Relaxed structures from a DFT study of N on O's site in Ga2O3 (R-3c)

They can include metastable forms and reference structures, such as a clean host or a free molecule. Learned potentials proposed many of the starting structures, and made any amorphous part.

A periodic cell (Ga32NO47, charge +5), relaxed in HSE06:
80
Lattice="-4.9855 -8.6352 0 -9.971 0 0 -4.9855 -2.8784 -8.9624" pbc="T T T"
Ga -14.93 -8.616 -8.666
Ga -7.537 -4.295 -8.656
Ga -9.918 -8.573 -8.637
Ga -12.419 -4.37 -8.636
Ga -4.972 -2.861 -8.478
O -13.997 -10.092 -7.872
O -8.964 -10.051 -7.853
O -11.656 -8.781 -7.852
O -16.687 -8.682 -7.899
O -14.152 -7.051 -7.868
O -6.475 -5.68 -7.859
O -14.164 -4.428 -7.863
O -6.737 -2.736 -7.894
O -9.188 -7.048 -7.78
O -11.467 -5.765 -7.778
O -9.214 -4.433 -7.784
O -11.742 -2.752 -7.835
Ga -12.423 -7.241 -7.016
Ga -7.433 -7.096 -7.017
Ga -10.018 -2.881 -7.009
Ga -17.382 -9.906 -6.605
Ga -12.562 -10.12 -6.542
Ga -14.854 -5.768 -6.54
Ga -9.968 -5.764 -6.279
O -15.763 -10.192 -5.651
O -15.908 -7.121 -5.653
O -5.725 -3.917 -5.655
O -13.186 -8.535 -5.648
O -8.23 -8.537 -5.608
O -10.925 -7.254 -5.551
O -13.215 -5.843 -5.598
O -8.198 -5.844 -5.557
O -10.779 -4.189 -5.551
O -8.482 -2.87 -5.599
N -5.057 -2.865 -5.601
O -5.729 -1.812 -5.551
Ga -14.954 -8.615 -4.925
Ga -9.87 -8.609 -4.668
Ga -7.577 -4.256 -4.66
Ga -12.397 -4.47 -4.6
Ga -12.419 -7.279 -4.188
Ga -7.437 -7.135 -4.189
Ga -10.018 -2.86 -4.193
O -6.481 -8.608 -3.427
O -14.173 -7.323 -3.421
O -6.671 -5.591 -3.353
O -3.979 -4.325 -3.354
O -11.74 -2.987 -3.366
O -9.216 -1.304 -3.419
O -11.461 -8.696 -3.347
O -9.165 -7.321 -3.339
O -11.703 -5.691 -3.304
O -9.01 -4.284 -3.331
O -6.734 -3.004 -3.306
O -4.192 -1.308 -3.342
Ga -4.967 -2.877 -2.727
Ga -4.933 -5.8 -2.567
Ga -2.447 -1.369 -2.568
Ga -9.944 -5.76 -2.538
Ga -7.537 -1.446 -2.548
Ga -14.943 -8.627 -2.193
Ga -9.945 -8.603 -1.896
Ga -12.428 -4.333 -1.86
Ga -7.492 -4.313 -1.889
O -5.677 -4.335 -1.201
O -3.353 -2.764 -1.198
O -5.876 -1.522 -1.187
O -8.203 -8.789 -1.133
O -10.705 -7.065 -1.117
O -13.467 -5.751 -1.12
O -8.443 -5.751 -1.121
O -10.704 -4.437 -1.125
O -8.203 -2.712 -1.11
O -10.863 -1.343 -1.056
O -13.316 -8.74 -1.047
O -5.677 -7.176 -1.035
Ga -12.427 -7.168 -0.381
Ga -7.493 -7.187 -0.35
Ga -9.945 -2.895 -0.349
Ga -4.974 -2.871 -0.048

A periodic cell (Ga32NO47, charge +4, net moment 1 μB), relaxed in HSE06:
80
Lattice="-4.9855 -8.6352 0 -9.971 0 0 -4.9855 -2.8784 -8.9624" pbc="T T T"
Ga -14.92 -8.61 -8.657
Ga -9.932 -8.551 -8.651
Ga -7.537 -4.299 -8.673
Ga -12.406 -4.36 -8.648
Ga -4.96 -2.84 -8.339
O -13.976 -10.076 -7.854
O -8.948 -10.012 -7.859
O -11.664 -8.759 -7.867
O -16.679 -8.677 -7.893
O -6.486 -5.682 -7.876
O -14.155 -4.433 -7.873
O -6.745 -2.734 -7.912
O -14.18 -7.034 -7.849
O -9.184 -7.035 -7.796
O -11.466 -5.766 -7.789
O -9.216 -4.429 -7.801
O -11.74 -2.743 -7.816
Ga -12.454 -7.226 -7.016
Ga -7.429 -7.093 -7.015
Ga -9.992 -2.868 -7.008
Ga -17.372 -9.903 -6.594
Ga -12.489 -10.123 -6.498
Ga -14.904 -5.676 -6.481
Ga -9.967 -5.774 -6.297
O -5.78 -3.994 -5.656
O -10.761 -10.379 -5.551
O -15.754 -10.187 -5.643
O -13.189 -8.527 -5.638
O -8.237 -8.545 -5.604
O -10.933 -7.261 -5.562
O -15.916 -7.115 -5.641
O -8.2 -5.852 -5.566
O -13.222 -5.834 -5.601
O -10.768 -4.195 -5.561
O -8.481 -2.871 -5.6
N -5.019 -2.871 -5.594
Ga -14.954 -8.605 -4.908
Ga -9.918 -8.697 -4.724
Ga -7.504 -4.254 -4.703
Ga -12.386 -4.472 -4.613
Ga -12.417 -7.281 -4.189
Ga -7.467 -7.149 -4.187
Ga -9.991 -2.874 -4.195
O -6.48 -8.609 -3.417
O -14.17 -7.336 -3.407
O -9.19 -7.336 -3.354
O -11.739 -2.995 -3.389
O -9.216 -1.31 -3.403
O -11.471 -8.693 -3.33
O -11.694 -5.695 -3.311
O -6.679 -5.613 -3.336
O -3.962 -4.364 -3.348
O -8.988 -4.299 -3.349
O -6.741 -3.005 -3.288
O -4.183 -1.299 -3.331
Ga -4.954 -2.895 -2.875
Ga -4.947 -5.822 -2.552
Ga -2.432 -1.379 -2.556
Ga -9.934 -5.764 -2.548
Ga -7.536 -1.441 -2.529
Ga -14.947 -8.638 -2.151
Ga -9.946 -8.598 -1.915
Ga -12.425 -4.339 -1.868
Ga -7.493 -4.317 -1.905
O -5.679 -4.348 -1.2
O -3.347 -2.764 -1.215
O -5.899 -1.493 -1.166
O -8.208 -8.779 -1.134
O -10.703 -7.063 -1.109
O -13.459 -5.751 -1.121
O -8.447 -5.75 -1.12
O -10.702 -4.438 -1.135
O -8.21 -2.722 -1.107
O -10.885 -1.371 -1.076
O -13.31 -8.74 -1.033
O -5.678 -7.166 -1.035
Ga -12.424 -7.162 -0.375
Ga -7.495 -7.182 -0.334
Ga -9.947 -2.899 -0.328
Ga -4.978 -2.861 -0.093

A periodic cell (Ga32NO47, charge +3), relaxed in HSE06:
80
Lattice="-4.9855 -8.6352 0 -9.971 0 0 -4.9855 -2.8784 -8.9624" pbc="T T T"
Ga -14.903 -8.63 -8.663
Ga -9.956 -8.579 -8.672
Ga -12.39 -4.353 -8.667
Ga -7.494 -4.332 -8.683
O -16.656 -8.672 -7.891
O -6.453 -5.718 -7.856
O -14.132 -4.477 -7.854
O -6.721 -2.749 -7.901
O -13.978 -10.1 -7.847
O -8.919 -10.007 -7.849
O -11.679 -8.787 -7.846
O -14.163 -7.062 -7.842
O -9.182 -7.053 -7.82
O -11.45 -5.781 -7.816
O -9.2 -4.454 -7.826
O -11.745 -2.741 -7.764
Ga -4.928 -2.859 -7.574
Ga -12.432 -7.226 -7.019
Ga -7.447 -7.105 -7.019
Ga -9.973 -2.911 -7.008
Ga -17.292 -9.868 -6.581
Ga -12.542 -10.102 -6.489
Ga -14.909 -5.771 -6.471
Ga -9.958 -5.791 -6.396
O -5.867 -4.112 -5.652
O -15.72 -10.196 -5.609
O -8.233 -8.563 -5.593
O -13.205 -8.521 -5.61
O -10.936 -7.251 -5.576
O -15.921 -7.164 -5.61
O -13.214 -5.856 -5.596
O -8.217 -5.898 -5.579
O -10.736 -4.223 -5.581
O -8.488 -2.89 -5.593
N -5.073 -2.891 -5.598
O -10.855 -10.304 -5.534
Ga -14.945 -8.625 -4.792
Ga -9.925 -8.644 -4.718
Ga -7.557 -4.313 -4.701
Ga -12.305 -4.546 -4.607
Ga -12.434 -7.309 -4.171
Ga -7.447 -7.19 -4.169
Ga -9.973 -2.866 -4.182
Ga -4.928 -2.919 -3.62
O -6.465 -8.634 -3.374
O -14.166 -7.357 -3.368
O -11.742 -3.034 -3.425
O -9.201 -1.32 -3.362
O -11.44 -8.695 -3.333
O -9.178 -7.348 -3.347
O -11.673 -5.74 -3.296
O -6.696 -5.623 -3.343
O -3.934 -4.408 -3.342
O -8.992 -4.313 -3.344
O -6.721 -3.028 -3.287
O -4.164 -1.302 -3.333
Ga -9.918 -5.783 -2.525
Ga -4.971 -5.835 -2.516
Ga -7.493 -1.448 -2.505
Ga -2.419 -1.427 -2.522
Ga -14.931 -8.655 -1.988
Ga -9.94 -8.634 -1.892
Ga -7.453 -4.333 -1.888
Ga -12.432 -4.342 -1.846
O -13.212 -8.779 -1.091
O -8.201 -8.784 -1.122
O -10.692 -7.084 -1.089
O -5.697 -7.098 -1.103
O -13.431 -5.769 -1.112
O -8.436 -5.769 -1.113
O -10.69 -4.456 -1.138
O -5.694 -4.443 -1.123
O -8.201 -2.758 -1.104
O -3.243 -2.764 -1.136
O -10.916 -1.453 -1.131
O -5.931 -1.449 -1.093
Ga -12.433 -7.197 -0.38
Ga -7.453 -7.205 -0.338
Ga -9.94 -2.904 -0.335
Ga -4.959 -2.88 -0.237

A periodic cell (Ga32NO47, charge +2, net moment 1 μB), relaxed in HSE06:
80
Lattice="-4.9855 -8.6352 0 -9.971 0 0 -4.9855 -2.8784 -8.9624" pbc="T T T"
Ga -9.993 -8.602 -8.653
Ga -7.525 -4.334 -8.66
Ga -14.959 -8.599 -8.64
Ga -12.49 -4.29 -8.621
O -13.992 -10.057 -7.859
O -9.232 -7.023 -7.862
O -9.244 -4.414 -7.853
O -6.81 -2.737 -7.892
O -9.011 -10.056 -7.809
O -11.72 -8.751 -7.834
O -16.705 -8.708 -7.833
O -14.198 -7.024 -7.819
O -11.495 -5.721 -7.848
O -6.499 -5.717 -7.837
O -11.731 -2.717 -7.804
O -14.192 -4.358 -7.743
Ga -5.119 -2.815 -7.141
Ga -12.459 -7.17 -7.023
Ga -7.499 -7.123 -7.016
Ga -9.982 -2.852 -7.004
Ga -17.374 -9.926 -6.463
Ga -12.504 -10.047 -6.427
Ga -14.937 -5.749 -6.397
Ga -9.999 -5.71 -6.443
O -15.657 -10.165 -5.6
O -10.727 -10.241 -5.635
O -13.204 -8.484 -5.581
O -8.252 -8.412 -5.63
O -15.934 -7.17 -5.583
O -10.971 -7.162 -5.618
O -13.213 -5.851 -5.572
O -8.27 -5.869 -5.614
O -10.749 -4.167 -5.58
O -5.751 -4.166 -5.608
O -8.457 -2.875 -5.596
N -13.189 -2.496 -5.127
Ga -10.001 -8.602 -4.908
Ga -14.942 -8.609 -4.764
Ga -7.561 -4.356 -4.78
Ga -12.413 -4.38 -4.649
Ga -12.448 -7.23 -4.176
Ga -7.476 -7.216 -4.175
Ga -9.937 -2.86 -4.174
Ga -5.177 -3.128 -4.136
O -3.774 -1.806 -4.047
O -11.377 -8.714 -3.384
O -6.488 -8.66 -3.362
O -9.223 -7.417 -3.363
O -6.73 -5.634 -3.369
O -14.172 -7.344 -3.336
O -11.704 -5.675 -3.319
O -4.023 -4.38 -3.33
O -8.991 -4.335 -3.35
O -11.595 -3.071 -3.25
O -6.789 -3.02 -3.316
O -9.19 -1.302 -3.333
Ga -9.958 -5.76 -2.538
Ga -5.005 -5.799 -2.509
Ga -2.333 -1.486 -2.469
Ga -7.475 -1.43 -2.497
Ga -14.92 -8.627 -1.936
Ga -10.028 -8.526 -1.852
Ga -12.455 -4.347 -1.86
Ga -7.501 -4.322 -1.909
O -8.262 -8.806 -1.217
O -3.258 -2.736 -1.157
O -5.917 -1.431 -1.179
O -13.191 -8.76 -1.097
O -5.75 -7.081 -1.113
O -10.766 -7.024 -1.088
O -13.464 -5.758 -1.083
O -8.476 -5.774 -1.13
O -10.717 -4.452 -1.076
O -5.761 -4.447 -1.117
O -8.238 -2.735 -1.073
O -10.92 -1.413 -1.073
Ga -12.493 -7.179 -0.27
Ga -7.497 -7.204 -0.324
Ga -9.973 -2.88 -0.277
Ga -5.008 -2.873 -0.304

A periodic cell (Ga32NO47, charge +1), relaxed in HSE06:
80
Lattice="-4.9855 -8.6352 0 -9.971 0 0 -4.9855 -2.8784 -8.9624" pbc="T T T"
Ga -10.036 -8.585 -8.702
Ga -12.531 -4.444 -8.689
Ga -7.492 -4.298 -8.666
Ga -14.964 -8.679 -8.639
O -9.023 -9.987 -7.969
O -6.529 -5.748 -7.853
O -14.274 -4.523 -7.911
O -14.01 -10.13 -7.825
O -16.721 -8.79 -7.816
O -11.732 -8.777 -7.84
O -14.227 -7.107 -7.836
O -9.217 -7.05 -7.848
O -11.488 -5.81 -7.841
O -9.228 -4.431 -7.833
O -6.691 -2.742 -7.845
O -11.97 -3.065 -7.443
Ga -4.878 -2.856 -7.104
Ga -12.487 -7.222 -7.009
Ga -7.485 -7.136 -7.028
Ga -9.919 -2.915 -6.889
Ga -12.398 -10.097 -6.43
Ga -14.946 -5.75 -6.431
Ga -9.961 -5.791 -6.42
Ga -17.351 -9.834 -6.308
N -12.949 -2.983 -6.25
O -15.627 -10.17 -5.587
O -10.605 -10.241 -5.603
O -13.168 -8.534 -5.588
O -8.256 -8.418 -5.558
O -15.924 -7.19 -5.608
O -10.933 -7.213 -5.584
O -13.201 -5.908 -5.618
O -8.212 -5.876 -5.596
O -5.676 -4.152 -5.595
O -8.396 -2.864 -5.565
O -10.596 -4.231 -5.524
Ga -12.403 -4.312 -4.866
Ga -14.903 -8.599 -4.765
Ga -7.457 -4.326 -4.791
Ga -9.979 -8.63 -4.734
Ga -12.441 -7.182 -4.189
Ga -7.476 -7.171 -4.156
Ga -9.938 -2.869 -4.113
Ga -5.107 -2.868 -4.103
O -3.993 -4.258 -3.469
O -6.503 -8.622 -3.373
O -14.181 -7.308 -3.366
O -11.704 -5.613 -3.37
O -6.713 -5.595 -3.374
O -11.711 -2.98 -3.399
O -4.214 -1.337 -3.407
O -11.476 -8.636 -3.333
O -9.225 -7.317 -3.312
O -8.977 -4.318 -3.325
O -6.772 -2.981 -3.324
O -9.215 -1.286 -3.329
Ga -4.973 -5.728 -2.581
Ga -9.986 -5.739 -2.53
Ga -7.501 -1.409 -2.506
Ga -2.5 -1.42 -2.538
Ga -12.465 -4.267 -2.006
Ga -14.986 -8.623 -1.933
Ga -10.002 -8.607 -1.897
Ga -7.51 -4.332 -1.927
O -5.778 -7.047 -1.162
O -13.48 -5.678 -1.207
O -13.241 -8.759 -1.083
O -8.259 -8.766 -1.122
O -8.492 -5.78 -1.105
O -10.761 -4.466 -1.126
O -5.76 -4.424 -1.14
O -8.27 -2.767 -1.124
O -3.273 -2.737 -1.142
O -10.984 -1.439 -1.14
O -5.992 -1.416 -1.07
O -10.811 -7.105 -1.024
Ga -12.602 -7.107 -0.363
Ga -7.488 -7.209 -0.298
Ga -10.027 -2.905 -0.309
Ga -4.987 -2.865 -0.288

A periodic cell (Ga32NO47, net moment 1 μB), relaxed in HSE06:
80
Lattice="-4.9855 -8.6352 0 -9.971 0 0 -4.9855 -2.8784 -8.9624" pbc="T T T"
Ga -14.949 -8.63 -8.672
Ga -9.971 -8.625 -8.676
Ga -12.457 -4.312 -8.67
Ga -7.471 -4.315 -8.673
O -13.973 -10.071 -7.852
O -8.995 -10.059 -7.871
O -11.706 -8.754 -7.851
O -9.207 -7.06 -7.85
O -9.203 -4.442 -7.852
O -11.685 -2.748 -7.867
O -6.73 -2.74 -7.855
O -16.682 -8.753 -7.849
O -14.196 -7.055 -7.846
O -6.488 -5.75 -7.847
O -11.479 -5.75 -7.844
O -14.178 -4.41 -7.802
Ga -12.459 -7.189 -7.021
Ga -7.471 -7.188 -7.022
Ga -9.96 -2.882 -7.022
Ga -5.011 -2.833 -7.02
Ga -17.411 -10.053 -6.452
Ga -12.477 -10.065 -6.433
Ga -9.962 -5.761 -6.434
Ga -14.95 -5.747 -6.421
O -15.68 -10.196 -5.61
O -10.751 -10.196 -5.608
O -13.219 -8.501 -5.607
O -8.23 -8.5 -5.613
O -15.928 -7.192 -5.603
O -10.943 -7.198 -5.607
O -13.213 -5.892 -5.599
O -8.232 -5.891 -5.607
O -10.698 -4.198 -5.602
O -5.767 -4.197 -5.605
N -13.388 -2.877 -5.608
O -8.451 -2.878 -5.606
Ga -14.947 -8.629 -4.779
Ga -9.965 -8.643 -4.791
Ga -12.427 -4.335 -4.761
Ga -7.493 -4.326 -4.779
Ga -12.456 -7.201 -4.19
Ga -7.473 -7.201 -4.192
Ga -9.959 -2.872 -4.191
Ga -5.012 -2.922 -4.191
O -11.473 -8.638 -3.366
O -6.493 -8.64 -3.367
O -14.191 -7.326 -3.362
O -9.208 -7.332 -3.365
O -11.699 -5.634 -3.361
O -6.723 -5.632 -3.362
O -8.987 -4.318 -3.36
O -6.729 -3.011 -3.357
O -9.205 -1.309 -3.361
O -4.208 -1.342 -3.409
O -4.01 -4.33 -3.341
O -11.682 -3.005 -3.344
Ga -9.963 -5.76 -2.539
Ga -4.986 -5.765 -2.536
Ga -7.472 -1.437 -2.539
Ga -2.486 -1.443 -2.542
Ga -9.968 -8.632 -1.956
Ga -14.95 -8.638 -1.948
Ga -12.462 -4.319 -1.944
Ga -7.476 -4.316 -1.944
O -13.213 -8.767 -1.126
O -8.232 -8.767 -1.138
O -10.725 -7.067 -1.129
O -5.744 -7.07 -1.132
O -13.437 -5.757 -1.124
O -8.454 -5.756 -1.125
O -10.723 -4.449 -1.12
O -5.741 -4.444 -1.119
O -8.234 -2.748 -1.111
O -3.243 -2.749 -1.125
O -10.939 -1.436 -1.113
O -5.953 -1.442 -1.137
Ga -12.462 -7.195 -0.306
Ga -7.476 -7.195 -0.306
Ga -9.969 -2.881 -0.295
Ga -4.978 -2.874 -0.303

A periodic cell (Ga32NO47, charge -1), relaxed in HSE06:
80
Lattice="-4.9855 -8.6352 0 -9.971 0 0 -4.9855 -2.8784 -8.9624" pbc="T T T"
Ga -14.961 -8.645 -8.667
Ga -9.969 -8.629 -8.672
Ga -12.464 -4.321 -8.671
Ga -7.461 -4.311 -8.657
O -8.997 -10.052 -7.885
O -11.709 -8.754 -7.856
O -14.202 -7.083 -7.85
O -6.506 -5.777 -7.856
O -14.207 -4.484 -7.882
O -11.694 -2.758 -7.864
O -13.969 -10.08 -7.844
O -16.683 -8.774 -7.823
O -9.214 -7.06 -7.842
O -11.482 -5.756 -7.842
O -9.204 -4.442 -7.845
O -6.692 -2.748 -7.835
Ga -12.468 -7.199 -7.019
Ga -7.478 -7.211 -7.016
Ga -9.974 -2.879 -7.017
Ga -4.926 -2.884 -6.984
Ga -17.478 -10.106 -6.358
Ga -12.46 -10.08 -6.429
Ga -14.966 -5.76 -6.436
Ga -9.965 -5.76 -6.426
O -15.691 -10.203 -5.601
O -10.77 -10.161 -5.594
O -13.224 -8.513 -5.607
O -8.243 -8.478 -5.594
O -15.936 -7.203 -5.6
O -10.951 -7.192 -5.605
O -13.227 -5.921 -5.612
O -8.236 -5.886 -5.6
O -10.707 -4.194 -5.605
O -5.786 -4.238 -5.614
N -13.493 -2.88 -5.601
O -8.458 -2.88 -5.602
Ga -14.95 -8.635 -4.781
Ga -9.981 -8.635 -4.771
Ga -12.492 -4.29 -4.847
Ga -7.474 -4.314 -4.777
Ga -12.463 -7.182 -4.189
Ga -7.482 -7.194 -4.186
Ga -9.974 -2.878 -4.187
Ga -4.925 -2.874 -4.22
O -11.491 -8.617 -3.351
O -6.497 -8.638 -3.365
O -14.197 -7.33 -3.363
O -9.215 -7.308 -3.356
O -11.699 -5.616 -3.382
O -8.983 -4.313 -3.363
O -6.69 -3.006 -3.37
O -9.206 -1.312 -3.359
O -6.726 -5.636 -3.349
O -4.012 -4.342 -3.321
O -11.691 -2.996 -3.341
O -4.238 -1.271 -3.323
Ga -4.984 -5.764 -2.533
Ga -9.975 -5.749 -2.538
Ga -7.461 -1.447 -2.547
Ga -2.493 -1.438 -2.533
Ga -12.47 -4.32 -1.974
Ga -7.467 -4.324 -1.953
Ga -14.947 -8.641 -1.946
Ga -9.967 -8.63 -1.938
O -13.214 -8.771 -1.124
O -8.226 -8.757 -1.108
O -10.731 -7.067 -1.117
O -5.744 -7.071 -1.136
O -13.432 -5.758 -1.121
O -8.455 -5.759 -1.121
O -10.729 -4.452 -1.128
O -5.742 -4.448 -1.107
O -8.227 -2.763 -1.138
O -3.244 -2.749 -1.12
O -10.947 -1.438 -1.122
O -5.962 -1.443 -1.12
Ga -12.471 -7.196 -0.27
Ga -7.467 -7.194 -0.292
Ga -9.966 -2.887 -0.307
Ga -4.975 -2.874 -0.299

A periodic cell (Ga32NO47, charge +1, net moment 2 μB), relaxed in HSE06:
80
Lattice="-4.9855 -8.6352 0 -9.971 0 0 -4.9855 -2.8784 -8.9624" pbc="T T T"
Ga -14.948 -8.623 -8.668
Ga -9.981 -8.615 -8.673
Ga -12.46 -4.31 -8.656
Ga -7.505 -4.323 -8.689
O -8.998 -10.062 -7.863
O -16.698 -8.714 -7.873
O -11.701 -2.729 -7.855
O -6.772 -2.743 -7.867
O -13.985 -10.067 -7.849
O -11.707 -8.769 -7.837
O -9.212 -7.051 -7.848
O -14.199 -7.044 -7.839
O -11.488 -5.752 -7.835
O -6.481 -5.714 -7.836
O -14.174 -4.386 -7.778
O -9.222 -4.44 -7.846
Ga -5.071 -2.834 -7.118
Ga -12.458 -7.199 -7.018
Ga -7.472 -7.137 -7.024
Ga -9.969 -2.879 -7.02
Ga -17.388 -9.944 -6.525
Ga -12.476 -10.072 -6.429
Ga -9.97 -5.765 -6.429
Ga -14.931 -5.74 -6.41
O -10.672 -10.251 -5.623
O -15.702 -10.193 -5.62
O -13.215 -8.524 -5.597
O -8.225 -8.477 -5.623
O -15.926 -7.181 -5.606
O -10.941 -7.215 -5.6
O -13.207 -5.926 -5.584
O -8.225 -5.876 -5.609
O -10.712 -4.209 -5.586
O -5.687 -4.146 -5.581
N -13.18 -2.889 -5.611
O -8.449 -2.88 -5.602
Ga -9.947 -8.653 -4.796
Ga -14.958 -8.632 -4.777
Ga -7.491 -4.324 -4.776
Ga -12.4 -4.451 -4.687
Ga -12.46 -7.256 -4.182
Ga -7.473 -7.195 -4.187
Ga -9.968 -2.881 -4.184
Ga -5.075 -2.922 -4.083
O -11.467 -8.678 -3.371
O -6.503 -8.642 -3.371
O -14.197 -7.338 -3.357
O -9.211 -7.346 -3.365
O -6.723 -5.62 -3.369
O -8.999 -4.327 -3.356
O -4.206 -1.369 -3.425
O -9.225 -1.314 -3.36
O -11.715 -5.676 -3.332
O -4.013 -4.328 -3.347
O -11.697 -3.028 -3.349
O -6.772 -3.01 -3.336
Ga -9.963 -5.771 -2.537
Ga -4.995 -5.776 -2.534
Ga -7.507 -1.433 -2.516
Ga -2.489 -1.449 -2.549
Ga -14.972 -8.639 -1.952
Ga -9.981 -8.634 -1.947
Ga -12.471 -4.317 -1.903
Ga -7.497 -4.316 -1.927
O -13.231 -8.77 -1.124
O -8.246 -8.776 -1.149
O -10.732 -7.071 -1.125
O -5.757 -7.073 -1.125
O -13.457 -5.758 -1.123
O -8.467 -5.759 -1.12
O -10.73 -4.45 -1.119
O -5.754 -4.446 -1.12
O -8.248 -2.743 -1.093
O -3.261 -2.749 -1.12
O -10.953 -1.438 -1.112
O -5.967 -1.441 -1.13
Ga -12.472 -7.198 -0.344
Ga -7.496 -7.2 -0.315
Ga -9.983 -2.883 -0.297
Ga -5 -2.876 -0.291

A periodic cell (Ga32NO47, charge +5), relaxed in DD-RSH-CAM:
80
Lattice="-4.9855 -8.6352 0 -9.971 0 0 -4.9855 -2.8784 -8.9624" pbc="T T T"
Ga -14.927 -8.614 -8.675
Ga -7.539 -4.289 -8.663
Ga -9.911 -8.571 -8.641
Ga -12.422 -4.374 -8.641
Ga -4.972 -2.858 -8.487
O -13.995 -10.088 -7.868
O -8.956 -10.051 -7.872
O -11.651 -8.778 -7.851
O -16.679 -8.674 -7.899
O -14.15 -7.052 -7.865
O -6.479 -5.678 -7.86
O -14.17 -4.433 -7.877
O -6.74 -2.728 -7.908
O -9.188 -7.041 -7.782
O -11.463 -5.765 -7.779
O -9.215 -4.434 -7.787
O -11.742 -2.754 -7.833
Ga -12.42 -7.241 -7.01
Ga -7.432 -7.092 -7.012
Ga -10.018 -2.882 -7.006
Ga -17.371 -9.888 -6.619
Ga -14.852 -5.778 -6.552
Ga -12.571 -10.116 -6.548
Ga -9.968 -5.764 -6.282
O -15.76 -10.191 -5.655
O -15.91 -7.122 -5.655
O -5.748 -3.907 -5.653
O -13.187 -8.529 -5.647
O -8.235 -8.539 -5.606
O -13.218 -5.842 -5.599
O -8.199 -5.849 -5.558
O -8.486 -2.871 -5.601
N -5.094 -2.865 -5.601
O -5.751 -1.822 -5.552
O -10.925 -7.254 -5.55
O -10.775 -4.188 -5.549
Ga -14.954 -8.613 -4.922
Ga -9.868 -8.6 -4.654
Ga -7.586 -4.26 -4.653
Ga -12.385 -4.488 -4.586
Ga -12.418 -7.284 -4.192
Ga -7.435 -7.134 -4.194
Ga -10.017 -2.859 -4.199
O -6.477 -8.608 -3.427
O -14.171 -7.331 -3.42
O -6.667 -5.595 -3.354
O -11.739 -2.984 -3.369
O -9.217 -1.303 -3.417
O -11.464 -8.699 -3.345
O -9.163 -7.322 -3.34
O -11.695 -5.698 -3.304
O -9.01 -4.287 -3.334
O -3.97 -4.324 -3.336
O -6.736 -3.012 -3.292
O -4.198 -1.304 -3.327
Ga -4.967 -2.879 -2.717
Ga -4.925 -5.802 -2.565
Ga -2.448 -1.365 -2.565
Ga -9.941 -5.762 -2.53
Ga -7.539 -1.452 -2.54
Ga -14.943 -8.629 -2.197
Ga -9.943 -8.604 -1.898
Ga -12.428 -4.334 -1.865
Ga -7.489 -4.312 -1.894
O -5.672 -4.334 -1.201
O -3.354 -2.764 -1.2
O -5.875 -1.524 -1.186
O -8.203 -8.784 -1.134
O -10.706 -7.066 -1.117
O -8.44 -5.75 -1.121
O -13.462 -5.75 -1.121
O -10.705 -4.436 -1.125
O -8.205 -2.717 -1.108
O -10.862 -1.342 -1.057
O -13.317 -8.74 -1.046
O -5.672 -7.178 -1.036
Ga -12.429 -7.166 -0.378
Ga -7.491 -7.188 -0.345
Ga -9.943 -2.895 -0.345
Ga -4.974 -2.868 -0.045

A periodic cell (Ga32NO47, charge +4, net moment 1 μB), relaxed in DD-RSH-CAM:
80
Lattice="-4.9855 -8.6352 0 -9.971 0 0 -4.9855 -2.8784 -8.9624" pbc="T T T"
Ga -14.917 -8.607 -8.664
Ga -9.927 -8.547 -8.656
Ga -12.408 -4.361 -8.653
Ga -7.538 -4.292 -8.681
Ga -4.96 -2.834 -8.345
O -13.972 -10.072 -7.851
O -8.941 -10.01 -7.876
O -11.66 -8.755 -7.866
O -16.672 -8.67 -7.891
O -6.49 -5.678 -7.877
O -14.162 -4.433 -7.886
O -6.745 -2.727 -7.925
O -14.178 -7.032 -7.848
O -9.184 -7.027 -7.797
O -11.464 -5.763 -7.789
O -9.216 -4.427 -7.806
O -11.737 -2.742 -7.814
Ga -12.452 -7.225 -7.012
Ga -7.43 -7.086 -7.011
Ga -9.989 -2.867 -7.004
Ga -17.358 -9.886 -6.606
Ga -12.497 -10.119 -6.504
Ga -14.904 -5.678 -6.491
Ga -9.967 -5.775 -6.302
O -5.803 -3.989 -5.657
O -15.747 -10.183 -5.647
O -8.242 -8.55 -5.604
O -13.189 -8.52 -5.637
O -10.934 -7.261 -5.561
O -15.919 -7.115 -5.644
O -8.202 -5.858 -5.567
O -13.225 -5.83 -5.602
O -10.762 -4.196 -5.557
O -8.485 -2.871 -5.601
N -5.053 -2.872 -5.594
O -10.785 -10.387 -5.55
Ga -14.953 -8.601 -4.904
Ga -9.92 -8.697 -4.714
Ga -7.512 -4.258 -4.697
Ga -12.371 -4.489 -4.599
Ga -12.415 -7.288 -4.194
Ga -7.466 -7.151 -4.193
Ga -9.988 -2.873 -4.2
O -6.477 -8.611 -3.417
O -14.168 -7.343 -3.405
O -9.19 -7.339 -3.356
O -8.986 -4.303 -3.352
O -11.735 -2.995 -3.39
O -9.215 -1.31 -3.399
O -11.474 -8.697 -3.33
O -11.688 -5.703 -3.311
O -6.676 -5.619 -3.336
O -3.954 -4.366 -3.331
O -6.74 -3.013 -3.274
O -4.189 -1.3 -3.32
Ga -4.953 -2.901 -2.869
Ga -2.434 -1.377 -2.552
Ga -9.931 -5.768 -2.539
Ga -4.941 -5.826 -2.547
Ga -7.536 -1.448 -2.521
Ga -14.947 -8.641 -2.156
Ga -9.945 -8.599 -1.919
Ga -12.426 -4.338 -1.87
Ga -7.491 -4.317 -1.909
O -5.675 -4.349 -1.197
O -3.348 -2.763 -1.215
O -5.901 -1.492 -1.163
O -8.209 -8.775 -1.136
O -10.704 -7.064 -1.109
O -13.453 -5.75 -1.121
O -8.445 -5.75 -1.12
O -10.702 -4.437 -1.133
O -8.211 -2.726 -1.106
O -10.887 -1.372 -1.081
O -13.311 -8.74 -1.034
O -5.674 -7.167 -1.036
Ga -12.426 -7.162 -0.373
Ga -7.493 -7.183 -0.329
Ga -9.946 -2.899 -0.324
Ga -4.979 -2.856 -0.089
